Relaxed structures: NbCoNiAl

Biaxial strain was applied to NbCoNiAl in the (001) plane. Positive strain is tensile. The atoms and the rest of the lattice relaxed, so that the only stress is the imposed one.

NbCoNiAl (F-43m), spin-polarized, relaxed in SOGGA11 (VASP):
{"group": "F-43m", "cell": {"a": 6.017}, "sites": [["Al", "4b", 0, 0, 0.5], ["Co", "4d", 0.25, 0.25, 0.75], ["Nb", "4a", 0, 0, 0], ["Ni", "4c", 0.25, 0.25, 0.25]]}

NbCoNiAl (F-43m), spin-polarized, relaxed in LDA (GPAW) (doubtful):
{"group": "F-43m", "cell": {"a": 5.85}, "sites": [["Al", "4b", 0, 0, 0.5], ["Co", "4c", 0.25, 0.25, 0.25], ["Nb", "4a", 0, 0, 0], ["Ni", "4d", 0.25, 0.25, 0.75]]}

NbCoNiAl (F-43m), -0.5% biaxial strain in the (001) plane, spin-polarized, relaxed in PBEsol (VASP):
{"group": "I-4m2", "cell": {"a": 4.153, "c": 5.951}, "sites": [["Al", "2b", 0, 0, 0.5], ["Co", "2d", 0, 0.5, 0.75], ["Nb", "2a", 0, 0, 0], ["Ni", "2c", 0, 0.5, 0.25]]}

NbCoNiAl (F-43m), -0.5% biaxial strain in the (001) plane, spin-polarized, relaxed in revTPSS (VASP):
{"group": "I-4m2", "cell": {"a": 4.163, "c": 5.97}, "sites": [["Al", "2b", 0, 0, 0.5], ["Co", "2d", 0, 0.5, 0.75], ["Nb", "2a", 0, 0, 0], ["Ni", "2c", 0, 0.5, 0.25]]}

NbCoNiAl (F-43m), -1% biaxial strain in the (001) plane, spin-polarized, relaxed in PBEsol (VASP):
{"group": "I-4m2", "cell": {"a": 4.132, "c": 6.001}, "sites": [["Al", "2b", 0, 0, 0.5], ["Co", "2d", 0, 0.5, 0.75], ["Nb", "2a", 0, 0, 0], ["Ni", "2c", 0, 0.5, 0.25]]}

NbCoNiAl (F-43m), -1% biaxial strain in the (001) plane, spin-polarized, relaxed in revTPSS (VASP):
{"group": "I-4m2", "cell": {"a": 4.142, "c": 6.027}, "sites": [["Al", "2b", 0, 0, 0.5], ["Co", "2d", 0, 0.5, 0.75], ["Nb", "2a", 0, 0, 0], ["Ni", "2c", 0, 0.5, 0.25]]}

NbCoNiAl (F-43m), -1.5% biaxial strain in the (001) plane, spin-polarized, relaxed in PBEsol (VASP):
{"group": "I-4m2", "cell": {"a": 4.111, "c": 6.053}, "sites": [["Al", "2b", 0, 0, 0.5], ["Co", "2d", 0, 0.5, 0.75], ["Nb", "2a", 0, 0, 0], ["Ni", "2c", 0, 0.5, 0.25]]}

NbCoNiAl (F-43m), -1.5% biaxial strain in the (001) plane, spin-polarized, relaxed in SOGGA11 (VASP):
{"group": "I-4m2", "cell": {"a": 4.191, "c": 6.176}, "sites": [["Al", "2b", 0, 0, 0.5], ["Co", "2d", 0, 0.5, 0.75], ["Nb", "2a", 0, 0, 0], ["Ni", "2c", 0, 0.5, 0.25]]}

NbCoNiAl (F-43m), -1.5% biaxial strain in the (001) plane, spin-polarized, relaxed in LDA (GPAW) (doubtful):
{"group": "I-4m2", "cell": {"a": 4.075, "c": 5.998}, "sites": [["Al", "2b", 0, 0, 0.5], ["Co", "2d", 0, 0.5, 0.75], ["Nb", "2a", 0, 0, 0], ["Ni", "2c", 0, 0.5, 0.25]]}

NbCoNiAl (F-43m), -1.5% biaxial strain in the (001) plane, spin-polarized, relaxed in revTPSS (VASP):
{"group": "I-4m2", "cell": {"a": 4.122, "c": 6.085}, "sites": [["Al", "2b", 0, 0, 0.5], ["Co", "2d", 0, 0.5, 0.75], ["Nb", "2a", 0, 0, 0], ["Ni", "2c", 0, 0.5, 0.25]]}

NbCoNiAl (F-43m), -1.5% biaxial strain in the (001) plane, other dimensions held, spin-polarized, relaxed in PBEsol (VASP):
{"group": "I-4m2", "cell": {"a": 4.111, "c": 5.902}, "sites": [["Al", "2b", 0, 0, 0.5], ["Co", "2d", 0, 0.5, 0.75], ["Nb", "2a", 0, 0, 0], ["Ni", "2c", 0, 0.5, 0.25]]}

NbCoNiAl (F-43m), -1.5% biaxial strain in the (001) plane, other dimensions held, spin-polarized, relaxed in revTPSS (VASP):
{"group": "I-4m2", "cell": {"a": 4.122, "c": 5.918}, "sites": [["Al", "2b", 0, 0, 0.5], ["Co", "2d", 0, 0.5, 0.75], ["Nb", "2a", 0, 0, 0], ["Ni", "2c", 0, 0.5, 0.25]]}
